NiAuSn6Bi2 (C2)

The starting structure is that of AuSn4 (Aea2), with 1/2 of the Au replaced by Ni and 1/4 of the Sn replaced by Bi in one ordered arrangement.

The DFT code relaxed the cell in PBEsol, with the DFT code's soft PAW datasets, plane waves to 420 eV, Gaussian smearing of 0.1 eV. A copy was also relaxed with the machine-learned potential PET-OMat-S and r2SCAN.

Computing times, on virtual CPUs of a shared Intel Xeon (Granite Rapids) server
Method | k-points | One run
PBEsol | 6×6×5 | 58 s on 8 CPUs
r2SCAN | 6×6×5 | 65 s on 6 CPUs
PET-OMat-S | n/a | under 1 s on 1 CPU
One run is the wall time to compute the 10-atom cell from scratch, at fixed geometry with those k-points, plus any analysis of its bands, orbitals and charges, which differs between methods.

The density of states is a broadened average over interpolated bands, and can be 20% or more from the value at the Fermi level itself. The properties listed below are for a state with no moment on Ni. The k-mesh alone can make changes of about 3% in the density of states, so its trend here is hardly resolved.

Property | PBEsol | PET-OMat-S | r2SCAN
Formation energy (eV/atom) | −0.097 | −0.057 | 0.045
Bulk modulus (GPa) | n/a | 50 | n/a
Density of states within 0.4 eV of E_F (states/eV per atom) | 0.46 | n/a | 0.44

At 0 K, PET-OMat-S finds no imaginary vibration in a supercell of 80 atoms.

The crystal is monoclinic, C2 (No. 5), with a = 6.485 Å, b = 11.749 Å, c = 6.466 Å, β = 90.1°. Its sites are Ni 2a (0, 0.0063, 0); Sn 4c (0.178, 0.3913, 0.149), 4c (0.151, 0.8774, 0.320), 4c (0.161, 0.1330, 0.678); Au 2b (0, 0.4940, 1/2); Bi 4c (0.314, 0.1383, 0.165).